Relaxed structures: HfFe4Pd

In HfFe4Pd, every Pd atom was replaced by Co, Cu, Zr or Ag. Each began in the structure of HfFe4Pd, and the atoms and the lattice relaxed within its symmetry.

HfFe4Pd (F-43m), spin-polarized, relaxed in PBEsol (our DFT code):
{"group": "F-43m", "cell": {"a": 6.753}, "sites": [["Fe", "16e", 0.1253, 0.1253, 0.6253], ["Hf", "4a", 0, 0, 0], ["Pd", "4c", 0.25, 0.25, 0.25]]}

HfFe4Pd (F-43m), spin-polarized, relaxed in LDA (VASP):
{"group": "F-43m", "cell": {"a": 6.652}, "sites": [["Fe", "16e", 0.1247, 0.1247, 0.6247], ["Hf", "4a", 0, 0, 0], ["Pd", "4c", 0.25, 0.25, 0.25]]}

HfFe4Pd (F-43m), spin-polarized, relaxed in HSE06 (our DFT code):
{"group": "F-43m", "cell": {"a": 7.001}, "sites": [["Fe", "16e", 0.1241, 0.1241, 0.6241], ["Hf", "4a", 0, 0, 0], ["Pd", "4c", 0.25, 0.25, 0.25]]}

HfFe4Co (F-43m), spin-polarized, relaxed in PBEsol (our DFT code):
{"group": "F-43m", "cell": {"a": 6.657}, "sites": [["Co", "4c", 0.25, 0.25, 0.25], ["Fe", "16e", 0.1244, 0.1244, 0.6244], ["Hf", "4a", 0, 0, 0]]}

HfFe4Co (F-43m), spin-polarized, relaxed in LDA (VASP):
{"group": "F-43m", "cell": {"a": 6.558}, "sites": [["Co", "4c", 0.25, 0.25, 0.25], ["Fe", "16e", 0.1248, 0.1248, 0.6248], ["Hf", "4a", 0, 0, 0]]}

HfFe4Co (F-43m), spin-polarized, relaxed in HSE06 (our DFT code):
{"group": "F-43m", "cell": {"a": 6.955}, "sites": [["Co", "4c", 0.25, 0.25, 0.25], ["Fe", "16e", 0.1244, 0.1244, 0.6244], ["Hf", "4a", 0, 0, 0]]}

HfFe4Cu (F-43m), spin-polarized, relaxed in PBEsol (our DFT code):
{"group": "F-43m", "cell": {"a": 6.665}, "sites": [["Cu", "4c", 0.25, 0.25, 0.25], ["Fe", "16e", 0.1238, 0.1238, 0.6238], ["Hf", "4a", 0, 0, 0]]}

HfFe4Cu (F-43m), spin-polarized, relaxed in LDA (VASP):
{"group": "F-43m", "cell": {"a": 6.579}, "sites": [["Cu", "4c", 0.25, 0.25, 0.25], ["Fe", "16e", 0.1237, 0.1237, 0.6237], ["Hf", "4a", 0, 0, 0]]}

HfFe4Cu (F-43m), spin-polarized, relaxed in HSE06 (our DFT code):
{"group": "F-43m", "cell": {"a": 6.987}, "sites": [["Cu", "4c", 0.25, 0.25, 0.25], ["Fe", "16e", 0.1252, 0.1252, 0.6252], ["Hf", "4a", 0, 0, 0]]}

HfFe4Zr (F-43m), spin-polarized, relaxed in r2SCAN (our DFT code):
{"group": "F-43m", "cell": {"a": 7.065}, "sites": [["Fe", "16e", 0.1252, 0.1252, 0.6252], ["Hf", "4a", 0, 0, 0], ["Zr", "4c", 0.25, 0.25, 0.25]]}

HfFe4Zr (F-43m), spin-polarized, relaxed in LDA (VASP) (doubtful):
{"group": "F-43m", "cell": {"a": 6.769}, "sites": [["Fe", "16e", 0.1253, 0.1253, 0.6253], ["Hf", "4a", 0, 0, 0], ["Zr", "4c", 0.25, 0.25, 0.25]]}

HfFe4Zr (F-43m), spin-polarized, relaxed in HSE06 (our DFT code):
{"group": "F-43m", "cell": {"a": 7.188}, "sites": [["Fe", "16e", 0.1252, 0.1252, 0.6252], ["Hf", "4a", 0, 0, 0], ["Zr", "4c", 0.25, 0.25, 0.25]]}

HfFe4Ag (F-43m), spin-polarized, relaxed in PBEsol (our DFT code):
{"group": "F-43m", "cell": {"a": 6.785}, "sites": [["Ag", "4c", 0.25, 0.25, 0.25], ["Fe", "16e", 0.1244, 0.1244, 0.6244], ["Hf", "4a", 0, 0, 0]]}

HfFe4Ag (F-43m), spin-polarized, relaxed in LDA (VASP):
{"group": "F-43m", "cell": {"a": 6.692}, "sites": [["Ag", "4c", 0.25, 0.25, 0.25], ["Fe", "16e", 0.1241, 0.1241, 0.6241], ["Hf", "4a", 0, 0, 0]]}

HfFe4Ag (F-43m), spin-polarized, relaxed in HSE06 (our DFT code):
{"group": "F-43m", "cell": {"a": 7.088}, "sites": [["Ag", "4c", 0.25, 0.25, 0.25], ["Fe", "16e", 0.1252, 0.1252, 0.6252], ["Hf", "4a", 0, 0, 0]]}

HfFe4Zr (F-43m), held on the lattice of HfFe4Pd, spin-polarized, relaxed in r2SCAN (our DFT code):
{"group": "F-43m", "cell": {"a": 6.902}, "sites": [["Fe", "16e", 0.1251, 0.1251, 0.6251], ["Hf", "4a", 0, 0, 0], ["Zr", "4c", 0.25, 0.25, 0.25]]}

HfFe4Zr (F-43m), held on the lattice of HfFe4Pd, spin-polarized, relaxed in PBEsol (our DFT code):
{"group": "F-43m", "cell": {"a": 6.753}, "sites": [["Fe", "16e", 0.1252, 0.1252, 0.6252], ["Hf", "4a", 0, 0, 0], ["Zr", "4c", 0.25, 0.25, 0.25]]}

HfFe4Zr (F-43m), held on the lattice of HfFe4Pd, spin-polarized, relaxed in LDA (VASP) (doubtful):
{"group": "F-43m", "cell": {"a": 6.654}, "sites": [["Fe", "16e", 0.1252, 0.1252, 0.6252], ["Hf", "4a", 0, 0, 0], ["Zr", "4c", 0.25, 0.25, 0.25]]}

HfFe4Zr (F-43m), held on the lattice of HfFe4Pd, spin-polarized, relaxed in HSE06 (our DFT code):
{"group": "F-43m", "cell": {"a": 7.005}, "sites": [["Fe", "16e", 0.1251, 0.1251, 0.6251], ["Hf", "4a", 0, 0, 0], ["Zr", "4c", 0.25, 0.25, 0.25]]}
